Relaxed structures: ScAs3Se6

In ScAs3Se6, every Se atom was replaced by S or Te. Each began in the structure of ScAs3Se6, and the atoms and the lattice relaxed within its symmetry.

ScAs3Se6 (R3m), relaxed in vdW-DF-cx (Quantum ESPRESSO):
{"group": "R3m", "cell": {"a": 3.786, "c": 54.932}, "sites": [["As", "3a", 0, 0, 0.3018], ["As", "3a", 0, 0, 0.6986], ["As", "3a", 0, 0, 0.8003], ["Sc", "3a", 0, 0, 0.1985], ["Se", "3a", 0, 0, 0.0009], ["Se", "3a", 0, 0, 0.1076], ["Se", "3a", 0, 0, 0.3923], ["Se", "3a", 0, 0, 0.5004], ["Se", "3a", 0, 0, 0.6087], ["Se", "3a", 0, 0, 0.8908]]}

ScAs3Se6 (R3m), relaxed in HSE06+D3(BJ) (our DFT code):
{"group": "R3m", "cell": {"a": 3.733, "c": 54.228}, "sites": [["As", "3a", 0, 0, 0.3017], ["As", "3a", 0, 0, 0.6984], ["As", "3a", 0, 0, 0.8002], ["Sc", "3a", 0, 0, 0.1987], ["Se", "3a", 0, 0, 0.0008], ["Se", "3a", 0, 0, 0.1079], ["Se", "3a", 0, 0, 0.3919], ["Se", "3a", 0, 0, 0.5001], ["Se", "3a", 0, 0, 0.6089], ["Se", "3a", 0, 0, 0.8914]]}

ScAs3Se6 (R3m), relaxed in LDA (CP2K):
{"group": "R3m", "cell": {"a": 3.751, "c": 54.067}, "sites": [["As", "3a", 0, 0, 0.1999], ["As", "3a", 0, 0, 0.3013], ["As", "3a", 0, 0, 0.6981], ["Sc", "3a", 0, 0, 0.8015], ["Se", "3a", 0, 0, 0.1091], ["Se", "3a", 0, 0, 0.3913], ["Se", "3a", 0, 0, 0.4998], ["Se", "3a", 0, 0, 0.6073], ["Se", "3a", 0, 0, 0.8927], ["Se", "3a", 0, 0, 0.999]]}

ScAs3S6 (R3m), relaxed in rVV10 (our DFT code):
{"group": "R3m", "cell": {"a": 3.705, "c": 53.713}, "sites": [["As", "3a", 0, 0, 0.3011], ["As", "3a", 0, 0, 0.6987], ["As", "3a", 0, 0, 0.8007], ["S", "3a", 0, 0, 0.0005], ["S", "3a", 0, 0, 0.1094], ["S", "3a", 0, 0, 0.391], ["S", "3a", 0, 0, 0.501], ["S", "3a", 0, 0, 0.6093], ["S", "3a", 0, 0, 0.8893], ["Sc", "3a", 0, 0, 0.199]]}

ScAs3S6 (R3m), relaxed in HSE06+D3(BJ) (our DFT code):
{"group": "R3m", "cell": {"a": 3.585, "c": 52.269}, "sites": [["As", "3a", 0, 0, 0.3016], ["As", "3a", 0, 0, 0.6982], ["As", "3a", 0, 0, 0.8008], ["S", "3a", 0, 0, 0.0004], ["S", "3a", 0, 0, 0.1093], ["S", "3a", 0, 0, 0.3905], ["S", "3a", 0, 0, 0.5003], ["S", "3a", 0, 0, 0.6097], ["S", "3a", 0, 0, 0.8902], ["Sc", "3a", 0, 0, 0.1989]]}

ScAs3Te6 (R3m), relaxed in rVV10 (our DFT code):
{"group": "R3m", "cell": {"a": 4.16, "c": 59.504}, "sites": [["As", "3a", 0, 0, 0.3016], ["As", "3a", 0, 0, 0.6985], ["As", "3a", 0, 0, 0.7995], ["Sc", "3a", 0, 0, 0.1983], ["Te", "3a", 0, 0, 0.0013], ["Te", "3a", 0, 0, 0.107], ["Te", "3a", 0, 0, 0.3928], ["Te", "3a", 0, 0, 0.5007], ["Te", "3a", 0, 0, 0.6085], ["Te", "3a", 0, 0, 0.8917]]}

ScAs3Te6 (R3m), relaxed in vdW-DF-cx (Quantum ESPRESSO):
{"group": "R3m", "cell": {"a": 4.061, "c": 58.104}, "sites": [["As", "3a", 0, 0, 0.3021], ["As", "3a", 0, 0, 0.6985], ["As", "3a", 0, 0, 0.7994], ["Sc", "3a", 0, 0, 0.1982], ["Te", "3a", 0, 0, 0.0014], ["Te", "3a", 0, 0, 0.1061], ["Te", "3a", 0, 0, 0.3934], ["Te", "3a", 0, 0, 0.5001], ["Te", "3a", 0, 0, 0.6083], ["Te", "3a", 0, 0, 0.8926]]}

ScAs3Te6 (R3m), relaxed in HSE06+D3(BJ) (our DFT code):
{"group": "R3m", "cell": {"a": 3.992, "c": 57.245}, "sites": [["As", "3a", 0, 0, 0.2007], ["As", "3a", 0, 0, 0.3016], ["As", "3a", 0, 0, 0.698], ["Sc", "3a", 0, 0, 0.8017], ["Te", "3a", 0, 0, 0.1069], ["Te", "3a", 0, 0, 0.3915], ["Te", "3a", 0, 0, 0.5003], ["Te", "3a", 0, 0, 0.607], ["Te", "3a", 0, 0, 0.8937], ["Te", "3a", 0, 0, 0.9986]]}

ScAs3Te6 (R3m), relaxed in LDA (CP2K):
{"group": "R3m", "cell": {"a": 4.029, "c": 58.141}, "sites": [["As", "3a", 0, 0, 0.3022], ["As", "3a", 0, 0, 0.6979], ["As", "3a", 0, 0, 0.8002], ["Sc", "3a", 0, 0, 0.1981], ["Te", "3a", 0, 0, 0.001], ["Te", "3a", 0, 0, 0.1072], ["Te", "3a", 0, 0, 0.3925], ["Te", "3a", 0, 0, 0.5003], ["Te", "3a", 0, 0, 0.6086], ["Te", "3a", 0, 0, 0.8919]]}

ScAs3S6 (R3m), held on the lattice of ScAs3Se6, relaxed in r2SCAN+D3(BJ) (our DFT code):
{"group": "R3m", "cell": {"a": 3.786, "c": 55.888}, "sites": [["As", "3a", 0, 0, 0.1975], ["As", "3a", 0, 0, 0.3034], ["As", "3a", 0, 0, 0.6957], ["S", "3a", 0, 0, 0.1155], ["S", "3a", 0, 0, 0.3854], ["S", "3a", 0, 0, 0.5], ["S", "3a", 0, 0, 0.6134], ["S", "3a", 0, 0, 0.8865], ["S", "3a", 0, 0, 0.9992], ["Sc", "3a", 0, 0, 0.8035]]}

ScAs3S6 (R3m), held on the lattice of ScAs3Se6, relaxed in rVV10 (our DFT code):
{"group": "R3m", "cell": {"a": 3.877, "c": 55.835}, "sites": [["As", "3a", 0, 0, 0.3036], ["As", "3a", 0, 0, 0.698], ["As", "3a", 0, 0, 0.8016], ["S", "3a", 0, 0, 0.0011], ["S", "3a", 0, 0, 0.1122], ["S", "3a", 0, 0, 0.3883], ["S", "3a", 0, 0, 0.5002], ["S", "3a", 0, 0, 0.6136], ["S", "3a", 0, 0, 0.8845], ["Sc", "3a", 0, 0, 0.1968]]}

ScAs3S6 (R3m), held on the lattice of ScAs3Se6, relaxed in HSE06+D3(BJ) (our DFT code):
{"group": "R3m", "cell": {"a": 3.733, "c": 54.233}, "sites": [["As", "3a", 0, 0, 0.1975], ["As", "3a", 0, 0, 0.3034], ["As", "3a", 0, 0, 0.697], ["S", "3a", 0, 0, 0.1133], ["S", "3a", 0, 0, 0.3872], ["S", "3a", 0, 0, 0.4996], ["S", "3a", 0, 0, 0.6129], ["S", "3a", 0, 0, 0.8871], ["S", "3a", 0, 0, 0.9998], ["Sc", "3a", 0, 0, 0.8022]]}
